Relaxed structures: Ge2SiC3

In Ge2SiC3, every Ge atom was replaced by Zr, Sn or Hf. Each began in the structure of Ge2SiC3, and the atoms and the lattice relaxed within its symmetry.

Hf2SiC3 (Cm), held on the lattice of Ge2SiC3, relaxed in PBEsol (VASP):
{"group": "Cm", "cell": {"a": 12.448, "b": 2.78, "c": 4.741, "beta": 103.36}, "sites": [["C", "2a", 0.1883, 0, 0.136], ["C", "2a", 0.2087, 0, 0.4659], ["C", "2a", 0.236, 0.5, 0.6169], ["Hf", "2a", 0.0041, 0, 0.2195], ["Hf", "2a", 0.0783, 0.5, 0.7727], ["Si", "2a", 0.2845, 0.5, 0.039]]}
